Relaxed structures: Y2TaNbO8

One point defect at a time was put into Y2TaNbO8: Nb vacancy; Ta-on-Nb antisite. The perfect cell has 48 atoms. Its lattice was held, and the atoms relaxed.

A neutral Nb vacancy in Y2TaNbO8 (C2), 48-atom cell, spin-polarized, relaxed in PBEsol:
{"group": "C2", "cell": {"a": 15.566, "b": 10.902, "c": 7.643, "beta": 116.66}, "sites": [["Nb", "2a", 0, 0.4793, 0], ["Nb", "4c", 0.2494, 0.9808, 0.2555], ["O", "4c", 0.0055, 0.4049, 0.235], ["O", "4c", 0.0099, 0.8893, 0.2442], ["O", "4c", 0.0238, 0.1656, 0.8172], ["O", "4c", 0.0259, 0.658, 0.3283], ["O", "4c", 0.1005, 0.0997, 0.5641], ["O", "4c", 0.1015, 0.5851, 0.0549], ["O", "4c", 0.1167, 0.3439, 0.6322], ["O", "4c", 0.121, 0.8449, 0.1456], ["O", "4c", 0.133, 0.3458, 0.1104], ["O", "4c", 0.1448, 0.8355, 0.6378], ["O", "4c", 0.1484, 0.0894, 0.1942], ["O", "4c", 0.1485, 0.5841, 0.6975], ["O", "4c", 0.2252, 0.1628, 0.9276], ["O", "4c", 0.2283, 0.6657, 0.4273], ["O", "4c", 0.2424, 0.4094, 0.5078], ["O", "4c", 0.2429, 0.9036, 0.0219], ["Ta", "4c", 0.1246, 0.773, 0.3923], ["Ta", "4c", 0.1251, 0.2746, 0.8724], ["Y", "2a", 0, 0.0138, 0], ["Y", "2b", 0, 0.5031, 0.5], ["Y", "4c", 0.1203, 0.7439, 0.8744], ["Y", "4c", 0.1253, 0.2485, 0.3718], ["Y", "4c", 0.2473, 0.004, 0.7533]]}

A neutral Ta-on-Nb antisite in Y2TaNbO8 (C2), 48-atom cell, relaxed in PBEsol:
{"group": "C2", "cell": {"a": 15.566, "b": 10.902, "c": 7.643, "beta": 116.66}, "sites": [["Nb", "2a", 0, 0.4788, 0], ["Nb", "4c", 0.2499, 0.4788, 0.7498], ["O", "4c", 0.0054, 0.4056, 0.2355], ["O", "4c", 0.0057, 0.9057, 0.7375], ["O", "4c", 0.0237, 0.6639, 0.3179], ["O", "4c", 0.0238, 0.1643, 0.8192], ["O", "4c", 0.1014, 0.0859, 0.5566], ["O", "4c", 0.1017, 0.5852, 0.0565], ["O", "4c", 0.1173, 0.8431, 0.1349], ["O", "4c", 0.1175, 0.3443, 0.6354], ["O", "4c", 0.1305, 0.8445, 0.6128], ["O", "4c", 0.1332, 0.3435, 0.1153], ["O", "4c", 0.1484, 0.085, 0.1941], ["O", "4c", 0.1484, 0.5858, 0.6933], ["O", "4c", 0.2263, 0.6637, 0.432], ["O", "4c", 0.2265, 0.1643, 0.9321], ["O", "4c", 0.2442, 0.9059, 0.0141], ["O", "4c", 0.2453, 0.4051, 0.5147], ["Ta", "2b", 0, 0.9769, 0.5], ["Ta", "4c", 0.125, 0.7734, 0.3743], ["Ta", "4c", 0.125, 0.2737, 0.8752], ["Y", "2a", 0, 0.0057, 0], ["Y", "2b", 0, 0.5059, 0.5], ["Y", "4c", 0.1248, 0.2441, 0.3755], ["Y", "4c", 0.1249, 0.7444, 0.8752], ["Y", "4c", 0.2495, 0.0062, 0.7495]]}
